Orthorhombic TiSnGe2O8 from first principles

TiSnGe2O8 was built from HfSnGe2O8 (Cmmm; itself made from SnO2 by substitution) by replacing Hf by Ti.

Method
We optimised the atoms and lattice with plane-wave PBEsol in VASP, keeping the symmetry. We then ran the hybrid HSE06 (VASP) on the result. For comparison we relaxed it with the machine-learned potential SevenNet-0.

Computing times, on virtual CPUs of a shared server
Method | k-points | One run
PBEsol (VASP) | 6×6×4 | 3.1 min on 1 CPU
HSE06 (VASP) | 3×3×2 | 4.2 min on 4 CPUs
SevenNet-0 | n/a | under 1 s on 1 CPU
One run is the wall time to compute the 12-atom cell from scratch, at fixed geometry with those k-points, plus any analysis of its bands, orbitals and charges, which differs between methods.

The HSE06 k-mesh misses a band edge, which was reached by a step of 0.18 eV along the PBEsol bands.

Properties
Property | Method and value
Band gap (eV) | PBEsol gives 1.67, HSE06 gives 3.55
Formation energy (eV/atom) | PBEsol gives −2.084, SevenNet-0 gives −1.983
Volume per atom (Å³) | PBEsol gives 10.36, SevenNet-0 gives 10.67
Mean static permittivity | PBEsol gives 22.7
Bulk modulus (GPa) | PBEsol gives 219, SevenNet-0 gives 190
Harmonic-mean electron mass (m_e) | PBEsol gives 0.914
Harmonic-mean hole mass (m_e) | PBEsol gives 1.46
Mean electronic permittivity | PBEsol gives 5.21

In PBEsol the gap is indirect; the valence edge is mainly O p; the conduction edge is mainly Ti d.

Stability
At 0 K, PBEsol finds no imaginary vibration at the zone centre.

Structure
The crystal is orthorhombic (Cmmm). Its primitive cell in extended XYZ format, in Å:
12
Lattice="3.2436 -3.2135 0 3.2436 3.2135 0 0 0 5.964" pbc="T T T"
O 1.188 0 0
O 5.299 0 0
O 3.244 -1.316 4.396
O 3.244 1.316 4.396
O 1.241 0 2.982
O 5.246 0 2.982
O 3.244 -1.316 1.569
O 3.244 1.316 1.569
Ge 0 0 4.441
Ge 0 0 1.523
Sn 3.244 0 0
Ti 3.244 0 2.982

Ti has 6 O at 1.93 to 2.00 Å; Sn has 6 O at 2.05 to 2.06 Å; Ge has 6 O at 1.90 to 1.93 Å.